Relaxed structures: Ge2SSe

Biaxial strain was applied to a sheet of Ge2SSe in its plane. Positive strain is tensile. Only the atoms relaxed in the strained cells.

A sheet of Ge2SSe, relaxed in PBEsol (VASP):
4
Lattice="4.0617 0 0 0 3.8449 0 0 0 15.7182" pbc="T T F"
Se 3.139 0 6.555
Ge 1.338 1.922 6.672
Ge 3.503 0 9.044
S 1.088 1.922 9.024

A sheet of Ge2SSe, -1.2% biaxial strain in its plane, relaxed in PBEsol (VASP):
4
Lattice="4.0128 0 0 0 3.8 0 0 0 15.7182" pbc="T T F"
Se 3.117 0 6.541
Ge 1.309 1.9 6.677
Ge 3.442 0 9.041
S 1.091 1.9 9.036

A sheet of Ge2SSe, +1.2% biaxial strain in its plane, relaxed in PBEsol (VASP):
4
Lattice="4.1102 0 0 0 3.8923 0 0 0 15.7182" pbc="T T F"
Se 3.161 0 6.568
Ge 1.372 1.946 6.668
Ge 3.56 0 9.046
S 1.083 1.946 9.013

A sheet of Ge2SSe, +2.4% biaxial strain in its plane, relaxed in PBEsol (VASP):
4
Lattice="4.159 0 0 0 3.9384 0 0 0 15.7182" pbc="T T F"
Se 3.182 0 6.582
Ge 1.403 1.969 6.663
Ge 3.621 0 9.049
S 1.08 1.969 9.001
